Computed properties of Li4SnPbI8 (P-1)

Li4SnPbI8 was built from Li2SnI4 (C2/m) by replacing 50% of the Sn by Pb in an ordered pattern.

GPAW relaxed the cell in PBEsol, with GPAW's PBE PAW data sets, plane waves to 550 eV, Gaussian smearing of 0.02 eV. That geometry also served for the hybrid HSE06 (VASP) and r2SCAN (VASP).

Computing times, on virtual CPUs of a shared Intel Xeon server
Method | k-points | One run
PBEsol (GPAW) | 4×4×4 | 3.2 min on 8 CPUs
r2SCAN (VASP) | 4×4×4 | not given
HSE06 (VASP) | 2×2×2 | not given
HSEsol (VASP) | 2×2×2 | not given
One run is the wall time to compute the 14-atom cell from scratch, at fixed geometry with those k-points, plus any analysis of its bands, orbitals and charges, which differs between methods.

Spin-orbit coupling is left out of the properties listed below, though the crystal holds I and Pb. The formation energy's elemental references include the I2 molecule.

Property | Method and value
Band gap (eV) | PBEsol gives 1.95, HSE06 gives 2.71, r2SCAN gives 2.41
Formation energy (eV/atom) | PBEsol gives −1.103
Volume per atom (Å³) | PBEsol gives 33.18
Harmonic-mean electron mass (m_e) | PBEsol gives 0.277, r2SCAN gives 0.311

In PBEsol the gap is direct in this ordered cell; the valence edge is mainly I p; the conduction edge is mainly Sn p and Pb p. The machine-learned potential PET-MAD-S 1.6 has no result, as it relaxes the crystal to another structure.

The crystal is triclinic (P-1). Its primitive cell in extended XYZ format, in Å:
14
Lattice="7.8395 -2.2108 -0.6184 5.364 2.2115 6.2773 -2.4759 -4.4222 6.8956" pbc="T T T"
Li 3.471 -0.012 1.865
Li 8.795 -2.197 8.099
Li 7.257 -4.41 10.69
Li 1.933 -2.224 4.456
Pb 0 0 0
Sn 5.364 -2.211 6.277
I 8.713 -2.225 2.437
I 6.196 -2.198 9.306
I 2.014 -2.197 10.118
I 4.531 -2.224 3.248
I 3.085 -4.392 6.607
I 3.101 -0.03 6.61
I 7.643 -0.03 5.947
I 7.627 -4.391 5.944

Li has 6 I at 2.81 to 3.37 Å; Sn has 6 I at 3.14 to 3.17 Å; Pb has 6 I at 3.18 to 3.21 Å.